Relaxed structures: Sc3PdNi2

In Sc3PdNi2, every Pd atom was replaced by Cu, Rh or Pt. Each began in the structure of Sc3PdNi2, and the atoms and the lattice relaxed within its symmetry.

Sc3PdNi2 (P4/mmm), relaxed in rev-vdW-DF2 (VASP):
{"group": "P4/mmm", "cell": {"a": 3.178, "c": 9.661}, "sites": [["Ni", "2h", 0.5, 0.5, 0.1629], ["Pd", "1d", 0.5, 0.5, 0.5], ["Sc", "1a", 0, 0, 0], ["Sc", "2g", 0, 0, 0.3212]]}

Sc3PdNi2 (P4/mmm), relaxed in vdW-DF3-opt2 (Quantum ESPRESSO):
{"group": "P4/mmm", "cell": {"a": 3.17, "c": 9.629}, "sites": [["Ni", "2h", 0.5, 0.5, 0.1628], ["Pd", "1d", 0.5, 0.5, 0.5], ["Sc", "1a", 0, 0, 0], ["Sc", "2g", 0, 0, 0.321]]}

Sc3PdNi2 (P4/mmm), relaxed in vdW-DF (SIESTA):
{"group": "P4/mmm", "cell": {"a": 3.222, "c": 9.784}, "sites": [["Ni", "2h", 0.5, 0.5, 0.1621], ["Pd", "1d", 0.5, 0.5, 0.5], ["Sc", "1a", 0, 0, 0], ["Sc", "2g", 0, 0, 0.3205]]}

Sc3CuNi2 (P4/mmm), relaxed in PBEsol (our DFT code):
{"group": "P4/mmm", "cell": {"a": 3.148, "c": 9.473}, "sites": [["Cu", "1d", 0.5, 0.5, 0.5], ["Ni", "2h", 0.5, 0.5, 0.1629], ["Sc", "1a", 0, 0, 0], ["Sc", "2g", 0, 0, 0.3251]]}

Sc3CuNi2 (P4/mmm), relaxed in rev-vdW-DF2 (VASP):
{"group": "P4/mmm", "cell": {"a": 3.17, "c": 9.537}, "sites": [["Cu", "1d", 0.5, 0.5, 0.5], ["Ni", "2h", 0.5, 0.5, 0.1629], ["Sc", "1a", 0, 0, 0], ["Sc", "2g", 0, 0, 0.3249]]}

Sc3CuNi2 (P4/mmm), relaxed in vdW-DF3-opt2 (Quantum ESPRESSO):
{"group": "P4/mmm", "cell": {"a": 3.159, "c": 9.496}, "sites": [["Cu", "1d", 0.5, 0.5, 0.5], ["Ni", "2h", 0.5, 0.5, 0.163], ["Sc", "1a", 0, 0, 0], ["Sc", "2g", 0, 0, 0.3252]]}

Sc3CuNi2 (P4/mmm), relaxed in r2SCAN+rVV10 (our DFT code):
{"group": "P4/mmm", "cell": {"a": 3.158, "c": 9.546}, "sites": [["Cu", "1d", 0.5, 0.5, 0.5], ["Ni", "2h", 0.5, 0.5, 0.1624], ["Sc", "1a", 0, 0, 0], ["Sc", "2g", 0, 0, 0.3248]]}

Sc3CuNi2 (P4/mmm), relaxed in HSE06 (our DFT code):
{"group": "P4/mmm", "cell": {"a": 3.184, "c": 9.626}, "sites": [["Cu", "1d", 0.5, 0.5, 0.5], ["Ni", "2h", 0.5, 0.5, 0.1611], ["Sc", "1a", 0, 0, 0], ["Sc", "2g", 0, 0, 0.3226]]}

Sc3CuNi2 (P4/mmm), relaxed in vdW-DF (SIESTA):
{"group": "P4/mmm", "cell": {"a": 3.204, "c": 9.668}, "sites": [["Cu", "1d", 0.5, 0.5, 0.5], ["Ni", "2h", 0.5, 0.5, 0.1628], ["Sc", "1a", 0, 0, 0], ["Sc", "2g", 0, 0, 0.3241]]}

Sc3RhNi2 (P4/mmm), relaxed in rev-vdW-DF2 (VASP) (doubtful: the k-mesh, or the interpolation on it, may be too coarse):
{"group": "P4/mmm", "cell": {"a": 3.161, "c": 9.523}, "sites": [["Ni", "2h", 0.5, 0.5, 0.1637], ["Rh", "1d", 0.5, 0.5, 0.5], ["Sc", "1a", 0, 0, 0], ["Sc", "2g", 0, 0, 0.328]]}

Sc3RhNi2 (P4/mmm), relaxed in vdW-DF3-opt2 (Quantum ESPRESSO) (doubtful: the k-mesh, or the interpolation on it, may be too coarse):
{"group": "P4/mmm", "cell": {"a": 3.156, "c": 9.478}, "sites": [["Ni", "2h", 0.5, 0.5, 0.1635], ["Rh", "1d", 0.5, 0.5, 0.5], ["Sc", "1a", 0, 0, 0], ["Sc", "2g", 0, 0, 0.3278]]}

Sc3RhNi2 (P4/mmm), relaxed in vdW-DF (SIESTA) (doubtful: the k-mesh, or the interpolation on it, may be too coarse):
{"group": "P4/mmm", "cell": {"a": 3.208, "c": 9.641}, "sites": [["Ni", "2h", 0.5, 0.5, 0.162], ["Rh", "1d", 0.5, 0.5, 0.5], ["Sc", "1a", 0, 0, 0], ["Sc", "2g", 0, 0, 0.3275]]}

Sc3PtNi2 (P4/mmm), relaxed in rev-vdW-DF2 (VASP):
{"group": "P4/mmm", "cell": {"a": 3.185, "c": 9.613}, "sites": [["Ni", "2h", 0.5, 0.5, 0.1638], ["Pt", "1d", 0.5, 0.5, 0.5], ["Sc", "1a", 0, 0, 0], ["Sc", "2g", 0, 0, 0.3233]]}

Sc3PtNi2 (P4/mmm), relaxed in vdW-DF3-opt2 (Quantum ESPRESSO):
{"group": "P4/mmm", "cell": {"a": 3.177, "c": 9.577}, "sites": [["Ni", "2h", 0.5, 0.5, 0.1636], ["Pt", "1d", 0.5, 0.5, 0.5], ["Sc", "1a", 0, 0, 0], ["Sc", "2g", 0, 0, 0.3231]]}

Sc3PtNi2 (P4/mmm), relaxed in r2SCAN+rVV10 (our DFT code):
{"group": "P4/mmm", "cell": {"a": 3.18, "c": 9.581}, "sites": [["Ni", "2h", 0.5, 0.5, 0.1639], ["Pt", "1d", 0.5, 0.5, 0.5], ["Sc", "1a", 0, 0, 0], ["Sc", "2g", 0, 0, 0.3234]]}

Sc3PtNi2 (P4/mmm), relaxed in vdW-DF (SIESTA):
{"group": "P4/mmm", "cell": {"a": 3.227, "c": 9.717}, "sites": [["Ni", "2h", 0.5, 0.5, 0.1632], ["Pt", "1d", 0.5, 0.5, 0.5], ["Sc", "1a", 0, 0, 0], ["Sc", "2g", 0, 0, 0.3231]]}
